Computed properties of SrMnF6 (P312)

SrMnF6 was derived from CaMnF6 (R-3) by relaxing it anew from a structure of space group P312, then replacing Ca by Sr.

Method
We optimised the atoms and lattice with plane-wave PBEsol in VASP, keeping the symmetry. We then ran the hybrid HSE06 (VASP) on the result. For comparison we relaxed it with LDA+U (Quantum ESPRESSO; U = 4 eV on Mn 3d and 6.5 eV on Zn 3d with atomic projectors).

Computing times, on virtual CPUs of a shared AMD EPYC server
Method | k-points | One run
PBEsol (VASP) | 6×6×5 | not given
LDA+U (Quantum ESPRESSO) | 6×6×5 | 2.5 min on 2 CPUs
OFR2 (VASP) | 6×6×5 | not given
rSCAN (VASP) | 6×6×5 | not given
RS-DDH (VASP) | 3×3×3 | not given
HSE06 (VASP) | 3×3×3 | not given
PBEsol+DMFT (w2dynamics) | 8×8×8 | not given
One run is the wall time to compute the 8-atom cell from scratch, at fixed geometry with those k-points, plus any analysis of its bands, orbitals and charges, which differs between methods. One run of RS-DDH (VASP) leaves out the run for its permittivity. DMFT's k-points and times are for primitive cells, which can have fewer atoms, and one run covers its bands and all the iterations of its loop.

The formation energy's elemental references include antiferromagnetic fcc Mn. The spins were started parallel, and another order may lie lower.

Structure
Trigonal, P312 (No. 149), with a = 5.300 Å, c = 5.013 Å
F 6l (0.0549, 0.3891, 0.290)
Sr 1a (0, 0, 0)
Mn 1d (1/3, 2/3, 1/2)

Stability
At 0 K, PBEsol finds no imaginary vibration at the zone centre, though the machine-learned potential MACE-MPA-0 finds it unstable, with imaginary vibration in a supercell of 64 atoms (down to 27i cm⁻¹).

Properties
Property | Method and value
Band gap (eV) | PBEsol gives 2.39, HSE06 gives 5.48, LDA+U gives 2.87
Formation energy (eV/atom) | PBEsol gives −2.982
Spin moment per atom (μB) | PBEsol gives 0.37, HSE06 gives 0.38, LDA+U gives 0.38
Volume per atom (Å³) | PBEsol gives 15.24, LDA+U gives 14.32

In PBEsol the valence edge is mainly Mn d and F p; the conduction edge is mainly Mn d. The hybrid RS-DDH in the program VASP disagrees on the band gap, giving 7.89 eV. Dynamical mean-field theory (PBEsol+DMFT in w2dynamics; U = 6.8 eV and J = 0.76 eV on Mn d; a static U of 12 eV on F p) describes the paramagnet at 600 K. Such results depend on U and J. The paramagnet is an insulator, but the Monte Carlo doesn't settle the size of its gap. It has unscreened d moments of up to 3.0 μB.